Relaxed structures: CoSi

The crystal structure of CoSi was changed from P213 to CsCl type, wurtzite, rocksalt or NiAs type. The composition was held, and the atoms and the lattice relaxed within each structure's symmetry.

CoSi (P63/mmc), started as wurtzite, unstable to distortion according to a learned potential, relaxed in PBEsol (GPAW):
{"group": "P6_3/mmc", "cell": {"a": 3.881, "c": 4.457}, "sites": [["Co", "2d", "1/3", "2/3", 0.75], ["Si", "2c", "1/3", "2/3", 0.25]]}

CoSi (P63/mmc), started as NiAs type, unstable to distortion according to a learned potential, relaxed in PBEsol (GPAW):
{"group": "P6_3/mmc", "cell": {"a": 3.355, "c": 4.979}, "sites": [["Co", "2a", 0, 0, 0], ["Si", "2c", "1/3", "2/3", 0.25]]}
